Relaxed structures from a DFT study of V on Hf's site in HfO2 (P21/c)

They can include metastable forms, forms that only their symmetry keeps from distorting, and reference structures, such as a clean host or a free molecule. Many lattices were held, and may come from another functional.

A supercell with the defect (23 Hf, 48 O and 1 V atoms, charge +1), relaxed in r2SCAN:
72
Lattice="5.95 -5.1583 -5.2013 5.95 5.1583 -5.2013 9.3195 0 5.1823" pbc="T T T"
V 12.911 0.267 -8.888
O 11.332 1.232 -8.008
O 11.693 -1.37 -7.651
O 13.488 0.81 -7.086
O 8.463 0.892 -7.001
Hf 10.161 -0.251 -6.728
Hf 15.241 -0.207 -6.712
Hf 7.291 2.363 -6.283
O 8.958 -1.736 -5.952
O 14.072 -1.716 -6.032
O 8.978 3.46 -5.984
O 15.873 1.244 -5.33
O 10.78 1.272 -5.35
O 6.205 -1.233 -5.096
O 11.277 -1.249 -5.072
O 16.382 -1.245 -5.11
O 6.24 4.077 -4.948
O 13.117 1.679 -4.456
O 8.016 1.72 -4.382
O 7.932 -3.577 -4.345
Hf 14.807 -2.364 -4.144
Hf 9.763 -2.35 -4.106
Hf 9.731 2.771 -4.149
Hf 14.803 2.797 -4.12
Hf 6.839 0.211 -3.685
Hf 11.943 0.221 -3.691
Hf 17.018 0.219 -3.697
O 8.531 -0.916 -3.398
O 13.646 -0.866 -3.41
O 18.698 -0.896 -3.383
O 8.397 4.347 -3.448
O 10.327 -3.841 -2.726
O 5.279 1.298 -2.716
O 10.372 1.317 -2.738
O 15.463 1.328 -2.729
O 5.752 -1.368 -2.503
O 10.862 -1.337 -2.497
O 15.944 -1.327 -2.509
O 10.769 3.832 -2.525
O 12.647 -4.298 -1.813
O 7.581 0.845 -1.798
O 2.488 0.88 -1.787
O 12.684 0.893 -1.82
Hf 4.197 -0.215 -1.531
Hf 9.295 -0.221 -1.522
Hf 14.382 -0.198 -1.529
Hf 6.412 -2.799 -1.115
Hf 11.501 -2.794 -1.083
Hf 16.555 -2.782 -1.147
Hf 6.41 2.348 -1.095
Hf 11.517 2.374 -1.078
O 8.129 -1.743 -0.827
O 13.207 -1.7 -0.814
O 13.253 3.463 -0.788
O 15.02 -3.844 -0.17
O 4.825 1.252 -0.11
O 9.953 1.255 -0.138
O 15.043 1.298 -0.129
O 5.349 -1.258 0.096
O 10.415 -1.256 0.119
O 12.249 -3.459 0.784
O 7.144 1.713 0.799
O 12.257 1.719 0.79
Hf 13.97 -2.387 1.048
Hf 13.982 2.826 1.101
Hf 5.977 0.213 1.503
Hf 11.086 0.219 1.504
O 7.672 -0.882 1.796
O 12.774 -0.884 1.786
O 9.501 1.333 2.453
O 9.982 -1.319 2.748
Hf 8.435 -0.183 3.688

A supercell with the defect (47 Hf, 96 O and 1 V atoms, charge +1), relaxed in r2SCAN:
144
Lattice="-4.2297 10.3166 -5.1886 -4.2297 -10.3166 -5.1886 -6.8102 0 10.3962" pbc="T T T"
V -7.455 0.272 -8.868
O -9.019 1.25 -7.987
O -8.646 -1.354 -7.644
O -6.874 0.81 -7.058
O -6.838 -4.307 -6.966
Hf -10.185 -0.233 -6.715
Hf -8.005 -2.794 -6.262
Hf -8.002 2.362 -6.286
O -6.278 -1.722 -6.007
O -6.277 3.412 -6.014
O -4.465 -9.023 -5.323
O -4.48 -3.912 -5.298
O -4.488 1.24 -5.308
O -9.559 1.259 -5.335
O -4.459 6.442 -5.292
O -9.07 -1.25 -5.063
O -7.261 -3.433 -4.366
O -7.242 1.681 -4.423
O -7.243 6.888 -4.359
Hf -5.534 -7.543 -4.123
Hf -10.634 -2.363 -4.097
Hf -5.544 -2.373 -4.098
Hf -5.551 2.79 -4.108
Hf -5.514 7.987 -4.067
Hf -8.423 -4.947 -3.666
Hf -3.346 -4.949 -3.672
Hf -8.423 0.207 -3.675
Hf -3.336 0.208 -3.665
Hf -8.425 5.381 -3.666
Hf -3.35 5.374 -3.665
O -6.707 -6.02 -3.405
O -11.813 -0.864 -3.381
O -6.705 -0.864 -3.395
O -6.722 4.283 -3.399
O -9.997 -3.831 -2.684
O -4.893 -3.835 -2.696
O -9.989 1.323 -2.712
O -4.903 1.328 -2.703
O -4.91 6.475 -2.694
O -4.428 -6.518 -2.487
O -9.502 -1.328 -2.473
O -4.397 -1.334 -2.472
O -9.509 3.827 -2.469
O -4.409 3.829 -2.485
O -7.693 -4.299 -1.774
O -2.599 -4.31 -1.777
O -12.787 0.874 -1.764
O -7.686 0.865 -1.788
O -2.605 0.854 -1.778
O -7.696 6.016 -1.773
Hf -5.977 -5.372 -1.512
Hf -11.068 -0.207 -1.511
Hf -5.969 -0.218 -1.507
Hf -5.977 4.944 -1.506
Hf -8.855 -2.789 -1.071
Hf -3.742 -2.79 -1.054
Hf -8.854 2.36 -1.079
Hf -3.774 2.366 -1.076
Hf -8.862 7.522 -1.067
O -7.151 -6.864 -0.791
O -12.234 -1.708 -0.779
O -7.144 -1.716 -0.795
O -1.988 -1.727 -0.789
O -7.15 3.439 -0.796
O -2.043 3.428 -0.817
O -7.146 8.606 -0.795
O -10.45 -3.882 -0.084
O -5.32 -3.905 -0.102
O -10.441 1.258 -0.099
O -5.338 1.252 -0.101
O -10.428 6.403 -0.096
O -5.339 6.407 -0.096
O -9.939 -6.392 0.114
O -4.833 -6.413 0.112
O -4.835 -1.251 0.121
O -9.934 -1.243 0.124
O -9.944 3.904 0.135
O -4.842 3.905 0.114
O -8.122 -8.607 0.812
O -8.123 -3.446 0.819
O -8.135 1.721 0.822
O -3.025 1.715 0.807
O -8.127 6.886 0.825
O -13.225 -3.403 0.854
O -13.284 1.593 0.882
Hf -6.405 -7.522 1.08
Hf -11.496 -2.383 1.075
Hf -6.404 -2.367 1.091
Hf -11.46 2.81 1.11
Hf -6.409 2.795 1.09
Hf -9.288 -4.943 1.529
Hf -9.293 0.216 1.522
Hf -4.202 0.22 1.526
Hf -9.288 5.387 1.527
O -7.591 -6.042 1.82
O -7.593 -0.871 1.804
O -2.499 -0.867 1.799
O -12.821 -0.794 1.763
O -12.686 4.251 1.82
O -7.578 4.306 1.801
O -10.853 -3.83 2.498
O -5.775 -3.837 2.498
O -10.892 1.321 2.49
O -5.773 1.324 2.496
O -10.862 6.48 2.501
O -10.369 -6.494 2.71
O -10.464 -1.325 2.695
O -5.283 -1.328 2.722
O -10.362 3.823 2.712
O -5.274 3.827 2.711
O -10.369 8.99 2.765
O -8.565 -4.312 3.428
O -8.583 0.844 3.42
O -3.434 0.886 3.39
O -8.561 6.031 3.43
Hf -11.936 -5.369 3.69
Hf -6.85 -5.385 3.694
Hf -11.937 -0.21 3.712
Hf -6.847 -0.219 3.69
Hf -11.925 4.949 3.698
Hf -6.833 4.946 3.681
Hf -9.757 -7.942 4.084
Hf -9.733 -2.799 4.129
Hf -9.725 2.362 4.128
Hf -4.626 2.359 4.114
Hf -9.709 7.527 4.135
O -8.032 -6.905 4.448
O -8.023 -1.723 4.396
O -8.011 3.435 4.381
O -6.2 1.253 5.086
O -10.777 -6.41 5.315
O -10.79 -1.252 5.317
O -5.719 -1.252 5.327
O -10.805 3.919 5.313
O -10.741 9.225 5.446
O -8.988 -3.451 6.014
O -9 1.732 6.016
Hf -7.278 -2.364 6.293
Hf -7.276 2.799 6.266
Hf -5.062 0.215 6.718
O -8.427 -0.853 6.998
O -8.43 4.317 6.977
O -6.63 1.333 7.675
Hf -7.691 -0.189 8.903

A supercell with the defect (23 Hf, 48 O and 1 V atoms, charge +1), relaxed in HSE06:
72
Lattice="5.9533 -5.1465 -5.1997 5.9533 5.1465 -5.1997 9.3196 0 5.1751" pbc="T T T"
V 12.961 0.219 -8.83
O 11.373 1.207 -8.028
O 11.684 -1.384 -7.625
O 13.51 0.794 -7.064
O 8.483 0.907 -7.015
Hf 10.162 -0.263 -6.722
Hf 15.265 -0.213 -6.693
Hf 7.309 2.354 -6.289
O 14.073 -1.706 -6.014
O 8.968 3.475 -5.953
O 8.943 -1.726 -5.924
O 10.794 1.267 -5.36
O 15.889 1.245 -5.326
O 11.266 -1.254 -5.06
O 6.199 -1.207 -5.101
O 16.388 -1.242 -5.11
O 6.234 4.147 -4.889
O 13.124 1.666 -4.467
O 7.892 -3.638 -4.353
O 8.034 1.701 -4.399
Hf 14.81 -2.361 -4.155
Hf 9.75 2.748 -4.155
Hf 9.759 -2.346 -4.105
Hf 4.666 2.827 -4.076
Hf 14.797 2.795 -4.115
Hf 6.845 0.214 -3.685
Hf 11.954 0.217 -3.693
Hf 17.028 0.223 -3.699
O 8.516 -0.94 -3.38
O 13.641 -0.882 -3.395
O 18.687 -0.916 -3.36
O 8.399 4.3 -3.399
O 10.317 -3.841 -2.732
O 5.29 1.285 -2.719
O 10.387 1.303 -2.749
O 15.481 1.323 -2.736
O 5.748 -1.371 -2.507
O 10.852 -1.335 -2.497
O 15.934 -1.321 -2.518
O 10.774 3.817 -2.526
O 12.637 -4.268 -1.842
O 2.497 0.894 -1.803
O 7.596 0.855 -1.814
O 12.707 0.922 -1.85
Hf 4.194 -0.22 -1.539
Hf 9.296 -0.223 -1.525
Hf 14.382 -0.19 -1.532
Hf 16.542 -2.775 -1.175
Hf 6.419 -2.797 -1.124
Hf 11.503 -2.778 -1.079
Hf 6.415 2.331 -1.088
Hf 11.536 2.37 -1.081
O 8.122 -1.73 -0.815
O 13.164 -1.635 -0.79
O 13.259 3.486 -0.767
O 14.941 -3.731 -0.298
O 9.976 1.257 -0.16
O 4.829 1.246 -0.111
O 15.059 1.325 -0.138
O 5.344 -1.264 0.09
O 10.398 -1.254 0.124
O 12.264 -3.467 0.763
O 7.154 1.691 0.783
O 12.281 1.7 0.767
Hf 13.982 -2.388 1.026
Hf 5.969 0.211 1.497
Hf 11.1 0.216 1.492
O 7.659 -0.884 1.805
O 12.763 -0.908 1.805
O 9.526 1.321 2.406
O 9.968 -1.312 2.762
Hf 8.422 -0.152 3.675

A supercell with the defect (23 Hf, 48 O and 1 V atoms, charge +1), relaxed in PBEsol:
72
Lattice="5.9388 -5.1564 -5.1834 5.9388 5.1564 -5.1834 9.2859 0 5.1461" pbc="T T T"
V 12.878 0.286 -8.867
O 11.291 1.251 -7.959
O 11.681 -1.358 -7.648
O 13.443 0.796 -7.068
O 8.432 0.873 -6.958
Hf 10.144 -0.248 -6.713
Hf 15.205 -0.212 -6.702
Hf 7.221 -2.787 -6.295
Hf 7.262 2.36 -6.255
O 8.95 -1.749 -5.955
O 14.044 -1.73 -6.038
O 8.967 3.439 -5.987
O 15.825 1.24 -5.315
O 10.746 1.269 -5.32
O 6.199 -1.242 -5.082
O 11.258 -1.245 -5.075
O 16.342 -1.242 -5.114
O 6.23 4.05 -4.962
O 7.984 1.74 -4.351
O 13.076 1.695 -4.436
O 7.922 -3.543 -4.317
Hf 14.772 -2.357 -4.14
Hf 9.745 -2.342 -4.1
Hf 9.706 2.777 -4.141
Hf 14.772 2.801 -4.122
Hf 6.815 0.216 -3.672
Hf 11.904 0.227 -3.686
Hf 16.963 0.224 -3.695
O 8.378 4.365 -3.469
O 8.52 -0.892 -3.41
O 18.656 -0.873 -3.411
O 13.619 -0.845 -3.428
O 10.297 -3.836 -2.715
O 5.258 1.309 -2.699
O 10.337 1.323 -2.722
O 15.41 1.332 -2.723
O 5.744 -1.358 -2.503
O 10.841 -1.337 -2.508
O 15.907 -1.33 -2.523
O 10.742 3.832 -2.534
O 12.607 -4.32 -1.798
O 7.55 0.829 -1.78
O 2.474 0.862 -1.764
O 12.634 0.865 -1.805
Hf 4.192 -0.216 -1.527
Hf 9.274 -0.226 -1.527
Hf 14.346 -0.208 -1.539
Hf 6.384 -2.8 -1.115
Hf 11.463 -2.801 -1.093
Hf 6.385 2.349 -1.099
Hf 11.473 2.366 -1.086
O 8.115 -1.763 -0.853
O 13.189 -1.736 -0.847
O 13.218 3.435 -0.825
O 14.999 -3.882 -0.136
O 4.806 1.25 -0.106
O 9.911 1.251 -0.133
O 14.989 1.28 -0.134
O 5.336 -1.253 0.082
O 10.393 -1.252 0.092
O 12.198 -3.435 0.785
O 7.111 1.735 0.804
O 12.206 1.738 0.789
Hf 13.927 -2.379 1.034
Hf 13.944 2.831 1.073
Hf 5.956 0.219 1.491
Hf 11.042 0.226 1.487
O 12.745 -0.859 1.742
O 7.659 -0.863 1.76
O 9.457 1.336 2.453
O 9.958 -1.321 2.704
Hf 8.415 -0.2 3.663
